Relaxed structures: CoNiSi

Films of CoNiSi with (001) faces were cut to different thicknesses. Each has the bulk's composition, and bare surfaces. The in-plane lattice was held at the bulk's, and all atoms relaxed.

The (001) surface of CoNiSi (Pnma), 3.5 Å film, spin-polarized, relaxed in PBEsol:
6
Lattice="4.9163 0 0 0 3.6486 0 0 0 15.6103" pbc="T T F"
Ni 3.961 2.736 6.568
Si 1.503 2.736 6.83
Co 0.274 0.912 7.805
Co 2.732 0.912 7.805
Si 3.961 2.736 8.781
Ni 1.503 2.736 9.043

The (001) surface of CoNiSi (Pnma), 3.5 Å film, spin-polarized, relaxed in r2SCAN (doubtful):
6
Lattice="4.9211 0 0 0 3.6512 0 0 0 15.6103" pbc="T T F"
Ni 3.965 2.738 6.54
Si 1.504 2.738 6.779
Co 0.274 0.913 7.805
Co 2.735 0.913 7.805
Si 3.965 2.738 8.832
Ni 1.504 2.738 9.071

The (001) surface of CoNiSi (Pnma), 7.0 Å film, relaxed in PBEsol:
12
Lattice="4.9163 0 0 0 3.6486 0 0 0 19.1029" pbc="T T F"
Ni 4.016 2.736 6.642
Si 1.466 2.736 6.849
Co 2.645 0.912 7.585
Co 0.259 0.912 7.931
Si 3.995 2.736 8.831
Ni 1.619 2.736 9.149
Ni 3.298 0.912 9.953
Si 0.921 0.912 10.272
Co 4.658 2.736 11.172
Co 2.271 2.736 11.518
Si 3.45 0.912 12.254
Ni 0.9 0.912 12.461

The (001) surface of CoNiSi (Pnma), 7.0 Å film, relaxed in r2SCAN:
12
Lattice="4.9211 0 0 0 3.6512 0 0 0 19.1029" pbc="T T F"
Ni 4.017 2.738 6.647
Si 1.465 2.738 6.849
Co 2.644 0.913 7.587
Co 0.264 0.913 7.924
Si 4.007 2.738 8.834
Ni 1.617 2.738 9.151
Ni 3.304 0.913 9.952
Si 0.914 0.913 10.269
Co 4.657 2.738 11.179
Co 2.277 2.738 11.516
Si 3.456 0.913 12.254
Ni 0.904 0.913 12.456

The (001) surface of CoNiSi (Pnma), 10.5 Å film, relaxed in PBEsol:
18
Lattice="4.9163 0 0 0 3.6486 0 0 0 22.5956" pbc="T T F"
Ni 4.033 2.736 6.626
Si 1.475 2.736 6.84
Co 2.665 0.912 7.578
Co 0.261 0.912 7.921
Si 3.963 2.736 8.81
Ni 1.61 2.736 9.133
Ni 3.272 0.912 9.987
Si 0.956 0.912 10.295
Co 4.71 2.736 11.031
Co 2.252 2.736 11.564
Si 3.414 0.912 12.301
Ni 0.814 0.912 12.609
Ni 4.069 2.736 13.463
Si 1.505 2.736 13.786
Co 2.72 0.912 14.675
Co 0.207 0.912 15.017
Si 3.933 2.736 15.756
Ni 1.574 2.736 15.97

The (001) surface of CoNiSi (Pnma), 10.5 Å film, relaxed in r2SCAN:
18
Lattice="4.9211 0 0 0 3.6512 0 0 0 22.5956" pbc="T T F"
Ni 4.038 2.738 6.623
Si 1.478 2.738 6.836
Co 2.664 0.913 7.577
Co 0.267 0.913 7.911
Si 3.969 2.738 8.807
Ni 1.609 2.738 9.132
Ni 3.274 0.913 9.985
Si 0.956 0.913 10.295
Co 4.712 2.738 11.027
Co 2.252 2.738 11.569
Si 3.416 0.913 12.3
Ni 0.813 0.913 12.611
Ni 4.07 2.738 13.464
Si 1.508 2.738 13.789
Co 2.728 0.913 14.685
Co 0.203 0.913 15.018
Si 3.939 2.738 15.76
Ni 1.578 2.738 15.972

The (001) surface of CoNiSi (Pnma), 14.0 Å film, relaxed in PBEsol:
24
Lattice="4.9163 0 0 0 3.6486 0 0 0 26.0882" pbc="T T F"
Ni 4.036 2.736 6.628
Si 1.484 2.736 6.844
Co 2.67 0.912 7.587
Co 0.271 0.912 7.915
Si 3.967 2.736 8.811
Ni 1.61 2.736 9.14
Ni 3.265 0.912 9.987
Si 0.954 0.912 10.291
Co 4.706 2.736 11.032
Co 2.265 2.736 11.576
Si 3.459 0.912 12.279
Ni 0.831 0.912 12.586
Ni 4.085 2.736 13.502
Si 1.458 2.736 13.809
Co 2.652 0.912 14.512
Co 0.21 0.912 15.056
Si 3.963 2.736 15.798
Ni 1.652 2.736 16.101
Ni 3.306 0.912 16.948
Si 0.95 0.912 17.277
Co 4.645 2.736 18.173
Co 2.246 2.736 18.502
Si 3.432 0.912 19.244
Ni 0.88 0.912 19.46

The (001) surface of CoNiSi (Pnma), 14.0 Å film, relaxed in r2SCAN:
24
Lattice="4.9211 0 0 0 3.6512 0 0 0 26.0882" pbc="T T F"
Ni 4.035 2.738 6.625
Si 1.483 2.738 6.84
Co 2.664 0.913 7.587
Co 0.272 0.913 7.904
Si 3.968 2.738 8.808
Ni 1.604 2.738 9.138
Ni 3.263 0.913 9.984
Si 0.95 0.913 10.29
Co 4.708 2.738 11.027
Co 2.265 2.738 11.577
Si 3.465 0.913 12.276
Ni 0.833 0.913 12.587
Ni 4.088 2.738 13.501
Si 1.456 2.738 13.812
Co 2.656 0.913 14.511
Co 0.214 0.913 15.061
Si 3.972 2.738 15.798
Ni 1.658 2.738 16.104
Ni 3.318 0.913 16.95
Si 0.953 0.913 17.28
Co 4.649 2.738 18.184
Co 2.257 2.738 18.501
Si 3.438 0.913 19.248
Ni 0.886 0.913 19.463
